Relaxed structures: CaZnGe

Films of CaZnGe with (11-20) faces were cut to different thicknesses. Each has the bulk's composition, and bare surfaces. The in-plane lattice was held at the bulk's, and all atoms relaxed.

CaZnGe (P63/mmc), relaxed in r2SCAN+rVV10:
{"group": "P6_3/mmc", "cell": {"a": 4.247, "c": 8.18}, "sites": [["Ca", "2a", 0, 0, 0], ["Ge", "2d", "1/3", "2/3", 0.75], ["Zn", "2c", "1/3", "2/3", 0.25]]}

The (11-20) surface of CaZnGe (P63/mmc), 4.2 Å film, relaxed in r2SCAN:
12
Lattice="8.2629 0 0 0 7.3739 0 0 0 15.1241" pbc="T T F"
Ge 2.066 1.402 6.532
Ge 6.197 5.972 6.532
Zn 6.197 1.001 6.556
Zn 2.066 6.373 6.556
Ca 0 3.687 6.658
Ca 4.131 3.687 6.658
Ca 0 0 8.466
Ca 4.131 0 8.466
Ge 6.197 2.285 8.593
Zn 2.066 2.686 8.568
Zn 6.197 4.688 8.568
Ge 2.066 5.089 8.593

The (11-20) surface of CaZnGe (P63/mmc), 4.2 Å film, relaxed in PBEsol:
12
Lattice="8.0512 0 0 0 7.3567 0 0 0 15.1241" pbc="T T F"
Zn 6.038 1.034 6.524
Ge 2.013 1.38 6.524
Ge 6.038 5.977 6.524
Zn 2.013 6.323 6.524
Ca 0 3.678 6.651
Ca 4.026 3.678 6.651
Ca 0 0 8.473
Ca 4.026 0 8.473
Ge 6.038 2.298 8.6
Zn 2.013 2.644 8.6
Zn 6.038 4.713 8.6
Ge 2.013 5.058 8.6

The (11-20) surface of CaZnGe (P63/mmc), 4.2 Å film, relaxed in r2SCAN+rVV10:
12
Lattice="8.1809 0 0 0 7.3554 0 0 0 15.1241" pbc="T T F"
Ge 2.045 1.392 6.528
Ge 6.136 5.964 6.528
Zn 6.136 1.009 6.55
Ca 0 3.678 6.645
Ca 4.09 3.678 6.645
Zn 2.045 6.347 6.55
Ca 0 0 8.479
Ca 4.09 0 8.479
Ge 6.136 2.286 8.596
Zn 2.045 2.669 8.574
Zn 6.136 4.686 8.574
Ge 2.045 5.069 8.596

The (11-20) surface of CaZnGe (P63/mmc), 6.4 Å film, relaxed in r2SCAN:
18
Lattice="8.2629 0 0 0 7.3739 0 0 0 17.2482" pbc="T T F"
Ge 2.066 1.485 6.292
Ge 6.197 5.889 6.292
Zn 6.197 0.888 6.581
Ca 0 3.687 6.586
Ca 4.131 3.687 6.586
Zn 2.066 6.486 6.581
Ca 0 0 8.624
Ca 4.131 0 8.624
Zn 2.066 2.314 8.624
Ge 6.197 2.487 8.624
Ge 2.066 4.887 8.624
Zn 6.197 5.06 8.624
Zn 6.197 0.888 10.667
Ca 0 3.687 10.663
Ca 4.131 3.687 10.663
Zn 2.066 6.486 10.667
Ge 2.066 1.485 10.956
Ge 6.197 5.889 10.956

The (11-20) surface of CaZnGe (P63/mmc), 6.4 Å film, relaxed in PBEsol:
18
Lattice="8.0512 0 0 0 7.3567 0 0 0 17.2482" pbc="T T F"
Ge 2.013 1.432 6.296
Ge 6.038 5.925 6.296
Zn 6.038 0.963 6.547
Zn 2.013 6.394 6.547
Ca 0 3.678 6.558
Ca 4.026 3.678 6.558
Ca 0 0 8.624
Ca 4.026 0 8.624
Zn 2.013 2.311 8.624
Ge 6.038 2.483 8.624
Ge 2.013 4.874 8.624
Zn 6.038 5.046 8.624
Zn 6.038 0.963 10.702
Ca 0 3.678 10.69
Ca 4.026 3.678 10.69
Zn 2.013 6.394 10.702
Ge 2.013 1.432 10.952
Ge 6.038 5.925 10.952

The (11-20) surface of CaZnGe (P63/mmc), 6.4 Å film, relaxed in r2SCAN+rVV10:
18
Lattice="8.1809 0 0 0 7.3554 0 0 0 17.2482" pbc="T T F"
Ge 2.045 1.461 6.299
Ge 6.136 5.894 6.299
Zn 6.136 0.915 6.57
Ca 0 3.678 6.568
Ca 4.09 3.678 6.568
Zn 2.045 6.441 6.57
Ca 0 0 8.624
Ca 4.09 0 8.624
Zn 2.045 2.312 8.624
Ge 6.136 2.483 8.624
Ge 2.045 4.873 8.624
Zn 6.136 5.043 8.624
Zn 6.136 0.915 10.678
Ca 0 3.678 10.68
Ca 4.09 3.678 10.68
Zn 2.045 6.441 10.678
Ge 2.045 1.461 10.949
Ge 6.136 5.894 10.949

The (11-20) surface of CaZnGe (P63/mmc), 8.5 Å film, relaxed in r2SCAN:
24
Lattice="8.2629 0 0 0 7.3739 0 0 0 19.3723" pbc="T T F"
Ge 2.066 1.462 6.401
Ge 6.197 5.912 6.401
Ca 0 3.687 6.609
Ca 4.131 3.687 6.609
Zn 6.197 0.885 6.651
Zn 2.066 6.489 6.651
Ge 6.197 2.465 8.548
Ge 2.066 4.909 8.548
Zn 2.066 2.418 8.641
Zn 6.197 4.956 8.641
Ca 0 0 8.676
Ca 4.131 0 8.676
Zn 6.197 1.269 10.731
Ca 0 3.687 10.697
Ca 4.131 3.687 10.697
Zn 2.066 6.105 10.731
Ge 2.066 1.222 10.824
Ge 6.197 6.152 10.824
Zn 2.066 2.802 12.721
Zn 6.197 4.572 12.721
Ca 0 0 12.763
Ca 4.131 0 12.763
Ge 6.197 2.225 12.971
Ge 2.066 5.149 12.971

The (11-20) surface of CaZnGe (P63/mmc), 8.5 Å film, relaxed in PBEsol:
24
Lattice="8.0512 0 0 0 7.3567 0 0 0 19.3723" pbc="T T F"
Ge 2.013 1.435 6.4
Ge 6.038 5.922 6.4
Zn 6.038 0.928 6.618
Ca 0 3.678 6.611
Ca 4.026 3.678 6.611
Zn 2.013 6.429 6.618
Zn 2.013 2.407 8.645
Ge 6.038 2.469 8.556
Ge 2.013 4.888 8.556
Zn 6.038 4.95 8.645
Ca 0 0 8.663
Ca 4.026 0 8.663
Zn 6.038 1.271 10.727
Ca 0 3.678 10.71
Ca 4.026 3.678 10.71
Zn 2.013 6.085 10.727
Ge 2.013 1.21 10.816
Ge 6.038 6.147 10.816
Ca 0 0 12.761
Ca 4.026 0 12.761
Zn 2.013 2.75 12.755
Zn 6.038 4.606 12.755
Ge 6.038 2.244 12.973
Ge 2.013 5.113 12.973

The (11-20) surface of CaZnGe (P63/mmc), 8.5 Å film, relaxed in r2SCAN+rVV10:
24
Lattice="8.1809 0 0 0 7.3554 0 0 0 19.3723" pbc="T T F"
Ge 2.045 1.447 6.407
Ge 6.136 5.908 6.407
Zn 6.136 0.899 6.648
Ca 0 3.678 6.603
Ca 4.09 3.678 6.603
Zn 2.045 6.457 6.648
Zn 2.045 2.412 8.643
Ge 6.136 2.462 8.554
Ge 2.045 4.893 8.554
Zn 6.136 4.943 8.643
Ca 0 0 8.674
Ca 4.09 0 8.674
Zn 6.136 1.266 10.729
Ca 0 3.678 10.698
Ca 4.09 3.678 10.698
Zn 2.045 6.09 10.729
Ge 2.045 1.215 10.818
Ge 6.136 6.14 10.818
Zn 2.045 2.779 12.724
Zn 6.136 4.576 12.724
Ca 0 0 12.769
Ca 4.09 0 12.769
Ge 6.136 2.231 12.965
Ge 2.045 5.125 12.965
